Relaxed structures: NiAs

The outermost plane of Ni on both faces of a (11-20) film of NiAs was replaced by Fe or Co. The film has 16 atoms in its cell. They relaxed, at the in-plane lattice that an earlier step gave it.

A (11-20) film of NiAs, about 7 Å thick, relaxed in PBEsol (VASP):
16
Lattice="4.9512 0 0 0 6.2363 0 0 0 18.4019" pbc="T T F"
As 3.713 1.152 6.448
As 1.238 5.084 6.448
Ni 0 3.118 6.776
Ni 2.476 3.118 6.776
Ni 0 0 8.197
Ni 2.476 0 8.197
As 1.238 2.041 8.366
As 3.713 4.195 8.366
As 3.713 1.077 10.036
As 1.238 5.159 10.036
Ni 0 3.118 10.205
Ni 2.476 3.118 10.205
Ni 0 0 11.626
Ni 2.476 0 11.626
As 1.238 1.966 11.954
As 3.713 4.27 11.954

A (11-20) film of NiAs, about 7 Å thick, with Fe for the outermost Ni, spin-polarized, relaxed in PBEsol (VASP):
16
Lattice="4.9512 0 0 0 6.2363 0 0 0 18.5065" pbc="T T F"
As 3.713 1.183 6.446
As 1.238 5.053 6.446
Fe 0 3.118 6.794
Fe 2.476 3.118 6.794
Ni 0 0 8.197
Ni 2.476 0 8.197
As 1.238 2.076 8.434
As 3.713 4.161 8.434
As 3.713 1.043 10.072
As 1.238 5.194 10.072
Ni 0 3.118 10.309
Ni 2.476 3.118 10.309
Fe 0 0 11.713
Fe 2.476 0 11.713
As 1.238 1.935 12.061
As 3.713 4.301 12.061

A (11-20) film of NiAs, about 7 Å thick, with Co for the outermost Ni, relaxed in PBEsol (VASP):
16
Lattice="4.9512 0 0 0 6.2363 0 0 0 18.5065" pbc="T T F"
As 3.713 1.282 6.401
As 1.238 4.954 6.401
Co 0 3.118 6.961
Co 2.476 3.118 6.961
Ni 0 0 8.123
Ni 2.476 0 8.123
As 1.238 2.048 8.478
As 3.713 4.188 8.478
As 3.713 1.07 10.029
As 1.238 5.166 10.029
Ni 0 3.118 10.383
Ni 2.476 3.118 10.383
Co 0 0 11.545
Co 2.476 0 11.545
As 1.238 1.836 12.106
As 3.713 4.4 12.106
